Relaxed structures: Ti4Co7Ge6

In Ti4Co7Ge6, one Ti atom in 8 was replaced by Zr or Nb. All runs used one cell of 34 atoms, in which the atoms and the lattice relaxed.

Ti4Co7Ge6 (Im-3m), relaxed in SG4 (VASP):
{"group": "Im-3m", "cell": {"a": 7.563}, "sites": [["Co", "2a", 0, 0, 0], ["Co", "12d", 0, 0.25, 0.5], ["Ge", "12e", 0, 0, 0.3125], ["Ti", "8c", 0.25, 0.25, 0.25]]}

Zr substituting for Ti in Ti4Co7Ge6 (Im-3m), 1 in 8, relaxed in r2SCAN (our DFT code):
{"group": "R-3m", "cell": {"a": 10.798, "c": 13.154}, "sites": [["Co", "6c", 0, 0, 0.2525], ["Co", "18f", 0, 0.2477, 0], ["Co", "18g", 0, 0.2542, 0.5], ["Ge", "18h", 0.1037, 0.2074, 0.1462], ["Ge", "18h", 0.107, 0.214, 0.6466], ["Ti", "3a", 0, 0, 0], ["Ti", "9d", 0, 0.5, 0.5], ["Ti", "9e", 0, 0.5, 0], ["Zr", "3b", 0, 0, 0.5]]}

Zr substituting for Ti in Ti4Co7Ge6 (Im-3m), 1 in 8, relaxed in PBEsol (our DFT code):
{"group": "R-3m", "cell": {"a": 10.751, "c": 13.099}, "sites": [["Co", "6c", 0, 0, 0.2527], ["Co", "18f", 0, 0.2478, 0], ["Co", "18g", 0, 0.2541, 0.5], ["Ge", "18h", 0.1033, 0.2067, 0.1466], ["Ge", "18h", 0.1067, 0.2133, 0.6469], ["Ti", "3a", 0, 0, 0], ["Ti", "9d", 0, 0.5, 0.5], ["Ti", "9e", 0, 0.5, 0], ["Zr", "3b", 0, 0, 0.5]]}

Zr substituting for Ti in Ti4Co7Ge6 (Im-3m), 1 in 8, relaxed in SG4 (VASP):
{"group": "R-3m", "cell": {"a": 10.754, "c": 13.104}, "sites": [["Co", "6c", 0, 0, 0.2527], ["Co", "18f", 0, 0.2478, 0], ["Co", "18g", 0, 0.2541, 0.5], ["Ge", "18h", 0.1033, 0.2066, 0.1466], ["Ge", "18h", 0.1066, 0.2132, 0.647], ["Ti", "3a", 0, 0, 0], ["Ti", "9d", 0, 0.5, 0.5], ["Ti", "9e", 0, 0.5, 0], ["Zr", "3b", 0, 0, 0.5]]}

Zr substituting for Ti in Ti4Co7Ge6 (Im-3m), 1 in 8, relaxed in r2SCAN+rVV10 (our DFT code):
{"group": "R-3m", "cell": {"a": 10.767, "c": 13.118}, "sites": [["Co", "6c", 0, 0, 0.2525], ["Co", "18f", 0, 0.2478, 0], ["Co", "18g", 0, 0.2542, 0.5], ["Ge", "18h", 0.1036, 0.2072, 0.1463], ["Ge", "18h", 0.1069, 0.2139, 0.6467], ["Ti", "3a", 0, 0, 0], ["Ti", "9d", 0, 0.5, 0.5], ["Ti", "9e", 0, 0.5, 0], ["Zr", "3b", 0, 0, 0.5]]}

Zr substituting for Ti in Ti4Co7Ge6 (Im-3m), 1 in 8, relaxed in HSE06 (our DFT code):
{"group": "R-3m", "cell": {"a": 10.746, "c": 13.093}, "sites": [["Co", "6c", 0, 0, 0.2525], ["Co", "18f", 0, 0.2477, 0], ["Co", "18g", 0, 0.2543, 0.5], ["Ge", "18h", 0.1038, 0.2075, 0.1462], ["Ge", "18h", 0.1071, 0.2142, 0.6464], ["Ti", "3a", 0, 0, 0], ["Ti", "9d", 0, 0.5, 0.5], ["Ti", "9e", 0, 0.5, 0], ["Zr", "3b", 0, 0, 0.5]]}

Nb substituting for Ti in Ti4Co7Ge6 (Im-3m), 1 in 8, relaxed in r2SCAN (our DFT code):
{"group": "R-3m", "cell": {"a": 10.757, "c": 13.151}, "sites": [["Co", "6c", 0, 0, 0.2515], ["Co", "18f", 0, 0.2489, 0], ["Co", "18g", 0, 0.2513, 0.5], ["Ge", "18h", 0.1042, 0.2084, 0.1458], ["Ge", "18h", 0.1055, 0.2109, 0.6459], ["Nb", "3b", 0, 0, 0.5], ["Ti", "3a", 0, 0, 0], ["Ti", "9d", 0, 0.5, 0.5], ["Ti", "9e", 0, 0.5, 0]]}

Nb substituting for Ti in Ti4Co7Ge6 (Im-3m), 1 in 8, relaxed in PBEsol (our DFT code):
{"group": "R-3m", "cell": {"a": 10.714, "c": 13.095}, "sites": [["Co", "6c", 0, 0, 0.2516], ["Co", "18f", 0, 0.2489, 0], ["Co", "18g", 0, 0.2512, 0.5], ["Ge", "18h", 0.1038, 0.2077, 0.1462], ["Ge", "18h", 0.1051, 0.2103, 0.6463], ["Nb", "3b", 0, 0, 0.5], ["Ti", "3a", 0, 0, 0], ["Ti", "9d", 0, 0.5, 0.5], ["Ti", "9e", 0, 0.5, 0]]}

Nb substituting for Ti in Ti4Co7Ge6 (Im-3m), 1 in 8, relaxed in SG4 (VASP):
{"group": "R-3m", "cell": {"a": 10.717, "c": 13.099}, "sites": [["Co", "6c", 0, 0, 0.2517], ["Co", "18f", 0, 0.249, 0], ["Co", "18g", 0, 0.2511, 0.5], ["Ge", "18h", 0.1038, 0.2076, 0.1462], ["Ge", "18h", 0.1051, 0.2102, 0.6463], ["Nb", "3b", 0, 0, 0.5], ["Ti", "3a", 0, 0, 0], ["Ti", "9d", 0, 0.5, 0.5], ["Ti", "9e", 0, 0.5, 0]]}

Nb substituting for Ti in Ti4Co7Ge6 (Im-3m), 1 in 8, relaxed in r2SCAN+rVV10 (our DFT code):
{"group": "R-3m", "cell": {"a": 10.727, "c": 13.114}, "sites": [["Co", "6c", 0, 0, 0.2515], ["Co", "18f", 0, 0.2489, 0], ["Co", "18g", 0, 0.2513, 0.5], ["Ge", "18h", 0.1041, 0.2082, 0.1459], ["Ge", "18h", 0.1054, 0.2108, 0.6461], ["Nb", "3b", 0, 0, 0.5], ["Ti", "3a", 0, 0, 0], ["Ti", "9d", 0, 0.5, 0.5], ["Ti", "9e", 0, 0.5, 0]]}

Nb substituting for Ti in Ti4Co7Ge6 (Im-3m), 1 in 8, relaxed in HSE06 (our DFT code):
{"group": "R-3m", "cell": {"a": 10.707, "c": 13.083}, "sites": [["Co", "6c", 0, 0, 0.252], ["Co", "18f", 0, 0.2484, 0], ["Co", "18g", 0, 0.2564, 0.5], ["Ge", "18h", 0.1034, 0.2069, 0.146], ["Ge", "18h", 0.1052, 0.2104, 0.6432], ["Nb", "3b", 0, 0, 0.5], ["Ti", "3a", 0, 0, 0], ["Ti", "9d", 0, 0.5, 0.5], ["Ti", "9e", 0, 0.5, 0]]}
